Crystal record: RuMoIr2Si8 (P2/m)

This crystal was built from RuCo3Si8 (Cmmm; itself made from CoSi2 by substitution) by replacing Co by Mo, then replacing 66.7% of the Mo by Ir in an ordered pattern.

Structure relaxed by PBEsol in the program VASP. Relaxed separately: the machine-learned potential PET-OMAD-S.

Computing times, on virtual CPUs of a shared server
Method | k-points | One run
PBEsol (VASP) | 5×5×9 | 3.4 min on 2 CPUs
PET-OMAD-S | n/a | under 1 s on 1 CPU
One run is the wall time to compute the 12-atom cell from scratch, at fixed geometry with those k-points, plus any analysis of its bands, orbitals and charges, which differs between methods.

The cell's proportions changed by 48% as it relaxed. A machine-learned potential finds that this structure, once disturbed, distorts and gains at least 80 meV per atom. The density of states is a broadened average over interpolated bands, and can be 20% or more from the value at the Fermi level itself.

The crystal is monoclinic (P2/m). Its primitive cell in POSCAR format:
RuMoIr2Si8
1.0
4.3815 -6.3049 0
4.1215 6.1469 0
0 0 3.3608
Si Ir Mo Ru
8 2 1 1
Direct
0.6476 0.3593 0.5
0.8498 0.1391 0.5
0.1498 0.3617 0
0.3493 0.1444 0
0.6507 0.8556 0
0.8502 0.6383 0
0.1502 0.8609 0.5
0.3524 0.6407 0.5
0 0 0
0 0.5 0.5
0.5 0 0.5
0.5 0.5 0

Formation energy (eV/atom): PBEsol gives −0.330, PET-OMAD-S gives −0.353
Volume per atom (Å³): PBEsol gives 14.82, PET-OMAD-S gives 14.65
Bulk modulus (GPa): PET-OMAD-S gives 129
Density of states within 0.4 eV of E_F (states/eV per atom): PBEsol gives 0.38

It has no band gap in PBEsol.

At 0 K, PET-OMAD-S finds it unstable, with imaginary vibration in a supercell of 48 atoms (down to 167i cm⁻¹).